Relaxed structures: Ag4HgGe2S7

In Ag4HgGe2S7, one Ag atom in 8 (site 4 of 4) was replaced by Ca, Zn or Pt. All runs used one cell of 28 atoms, in which the atoms and the lattice relaxed.

Ca substituting for Ag (site 4 of 4) in Ag4HgGe2S7 (Cc), 1 in 8, relaxed in r2SCAN:
28
Lattice="-0.117 -6.9713 0.0478 -8.9056 -3.6341 0.1101 0.6753 0.0861 -10.5209" pbc="T T T"
Ag -4.226 -8.49 -9.808
S -7.419 -4.907 -9.47
S -3.956 -5.838 -8.912
S -0.608 -4.83 -8.806
Ag -0.599 -2.304 -8.435
Ge -5.709 -4.607 -8.032
S -5.345 -2.439 -7.858
Ge -2.133 -5.731 -7.488
Hg -7.603 -7.795 -6.884
S -1.57 -0.771 -6.733
S -6.272 -5.544 -6.097
Ag -3.599 -2.179 -6.135
S -2.461 -4.435 -5.741
Ag -8.463 -4.366 -5.035
S -7.43 -9.122 -4.476
Ca -4.189 -5.821 -4.173
Ag -0.821 -4.91 -3.808
S -4.194 -8.582 -3.549
S -0.531 -2.294 -3.257
Ge -6.216 -9.42 -2.667
Ge -2.263 -1.355 -2.182
S -5.59 -4.559 -2.146
S -2.084 -6.127 -1.968
Hg -7.701 -5.899 -1.312
S -6.929 -8.355 -0.851
Ag -3.644 -4.656 -0.407
S -2.616 -2.321 -0.258
Ag -8.95 -9.778 -0.108

Ca substituting for Ag (site 4 of 4) in Ag4HgGe2S7 (Cc), 1 in 8, relaxed in PBEsol:
28
Lattice="-0.0518 -6.9002 0.0577 -8.7981 -3.5156 0.1268 0.6838 0.0944 -10.4109" pbc="T T T"
Ag -4.114 -8.123 -9.707
S -7.327 -4.694 -9.407
S -3.754 -5.688 -8.879
S -0.302 -4.647 -8.533
Ag -0.599 -2.164 -8.487
Ge -5.581 -4.501 -7.978
S -5.126 -2.318 -7.746
Ge -1.959 -5.623 -7.39
Hg -7.196 -7.818 -6.726
S -1.48 -0.768 -6.695
S -6.22 -5.503 -6.05
Ag -3.459 -2.111 -5.977
S -2.391 -4.353 -5.638
Ag -8.331 -4.362 -4.98
S -7.45 -9.005 -4.408
Ca -4.115 -5.734 -4.125
Ag -0.871 -4.821 -3.689
S -4.093 -8.443 -3.536
S -0.52 -2.285 -3.234
Ge -6.123 -9.27 -2.619
S -5.585 -4.533 -2.187
Ge -2.242 -1.326 -2.145
S -1.986 -6.023 -1.831
Hg -7.62 -5.852 -1.258
S -6.839 -8.223 -0.753
Ag -3.705 -4.576 -0.543
S -2.688 -2.327 -0.236
Ag -0.07 -6.012 -0.133

Zn substituting for Ag (site 4 of 4) in Ag4HgGe2S7 (Cc), 1 in 8, relaxed in r2SCAN:
28
Lattice="-0.0764 -6.8841 0.0274 -8.9644 -3.5415 0.0062 0.5655 0.0474 -10.3211" pbc="T T T"
Ag -8.453 -9.644 -9.956
Ag -4.436 -8.037 -9.683
S -7.197 -4.95 -9.554
Ag -0.633 -1.883 -8.982
S -3.856 -5.673 -8.781
S -0.509 -4.479 -8.165
Ge -5.736 -4.682 -7.932
S -5.217 -2.526 -7.615
Ge -2.155 -5.655 -7.194
S -1.466 -0.834 -6.836
Hg -7.452 -8.408 -6.731
S -6.456 -5.766 -6.108
Ag -3.388 -2.15 -5.853
S -2.866 -4.607 -5.359
Ag -8.448 -4.329 -5.215
Zn -4.745 -5.666 -4.477
S -7.874 -8.922 -4.298
S -4.087 -7.828 -3.68
Ag -1.193 -4.634 -3.451
S -0.647 -2.091 -3.266
Ge -6.13 -9.282 -2.849
S -5.71 -4.695 -2.566
Ge -2.305 -1.048 -2.169
Hg -7.713 -6.254 -1.742
S -1.821 -5.936 -1.444
S -7.003 -8.467 -0.877
Ag -3.901 -4.615 -0.846
S -2.915 -2.289 -0.449

Zn substituting for Ag (site 4 of 4) in Ag4HgGe2S7 (Cc), 1 in 8, relaxed in PBEsol:
28
Lattice="-0.0472 -6.7981 0.0166 -8.8636 -3.4604 0.0051 0.5649 0.0287 -10.2084" pbc="T T T"
Ag -8.344 -9.474 -9.87
Ag -4.383 -7.938 -9.619
S -7.178 -4.841 -9.468
Ag -0.645 -1.9 -8.853
S -3.813 -5.63 -8.736
S -0.451 -4.433 -8.131
Ge -5.667 -4.593 -7.864
S -5.127 -2.436 -7.55
Ge -2.099 -5.611 -7.142
Hg -7.315 -8.223 -6.665
S -1.442 -0.884 -6.739
S -6.414 -5.668 -6.027
Ag -3.365 -2.153 -5.796
S -2.805 -4.544 -5.301
Ag -8.365 -4.275 -5.147
Zn -4.677 -5.6 -4.442
S -7.777 -8.825 -4.283
S -4.029 -7.76 -3.686
Ag -1.132 -4.592 -3.463
S -0.603 -2.114 -3.233
Ge -6.035 -9.111 -2.798
S -5.548 -4.617 -2.515
Ge -2.266 -1.049 -2.151
Hg -7.556 -6.035 -1.679
S -1.76 -5.831 -1.461
S -6.95 -8.291 -0.835
Ag -3.793 -4.567 -0.787
S -2.905 -2.254 -0.4

Pt substituting for Ag (site 4 of 4) in Ag4HgGe2S7 (Cc), 1 in 8, spin-polarized, relaxed in r2SCAN:
28
Lattice="-0.0375 -6.7375 0.0657 -8.8587 -3.4178 -0.0093 0.5201 0.1043 -10.4863" pbc="T T T"
Ag -8.376 -9.335 -10.223
Ag -4.395 -7.797 -9.832
S -7.133 -4.751 -9.736
Ag -0.634 -1.756 -8.999
S -3.848 -5.469 -8.844
S -0.473 -4.366 -8.359
Ge -5.732 -4.426 -8.055
S -5.159 -2.297 -7.757
Ge -2.129 -5.416 -7.265
Hg -7.277 -7.76 -6.954
S -1.532 -0.755 -6.898
S -6.474 -5.393 -6.168
Ag -3.487 -1.957 -5.844
S -2.83 -4.413 -5.445
Ag -8.58 -4.061 -5.146
Pt -4.729 -5.848 -4.607
S -7.516 -8.626 -4.441
Ag -1.059 -4.823 -3.699
S -4.176 -7.769 -3.524
S -0.685 -2.189 -3.282
Ge -6.034 -9.036 -2.849
S -5.445 -4.503 -2.709
Ge -2.305 -1.184 -2.096
Hg -7.525 -5.83 -1.834
S -1.792 -5.864 -1.552
S -6.846 -8.136 -0.965
Ag -3.858 -4.639 -0.727
S -2.849 -2.324 -0.319

Pt substituting for Ag (site 4 of 4) in Ag4HgGe2S7 (Cc), 1 in 8, spin-polarized, relaxed in PBEsol (doubtful):
28
Lattice="-0.0014 -6.666 0.0338 -8.7599 -3.3348 -0.0151 0.5265 0.0518 -10.3649" pbc="T T T"
Ag -8.244 -9.178 -10.152
Ag -4.324 -7.717 -9.774
S -7.12 -4.66 -9.648
Ag -0.643 -1.841 -8.88
S -3.784 -5.438 -8.836
S -0.384 -4.363 -8.289
Ge -5.648 -4.376 -8
S -5.034 -2.253 -7.674
Ge -2.067 -5.434 -7.238
Hg -7.115 -7.729 -6.852
S -1.481 -0.845 -6.8
S -6.399 -5.323 -6.096
Ag -3.408 -2.03 -5.769
S -2.806 -4.453 -5.39
Ag -8.451 -4.014 -5.095
Pt -4.652 -5.801 -4.625
S -7.456 -8.516 -4.401
Ag -1.034 -4.702 -3.682
S -4.066 -7.702 -3.564
S -0.631 -2.174 -3.241
Ge -5.943 -8.916 -2.798
S -5.345 -4.471 -2.721
Ge -2.267 -1.153 -2.077
Hg -7.399 -5.639 -1.753
S -1.731 -5.746 -1.563
S -6.784 -7.976 -0.931
Ag -3.777 -4.549 -0.794
S -2.851 -2.279 -0.283
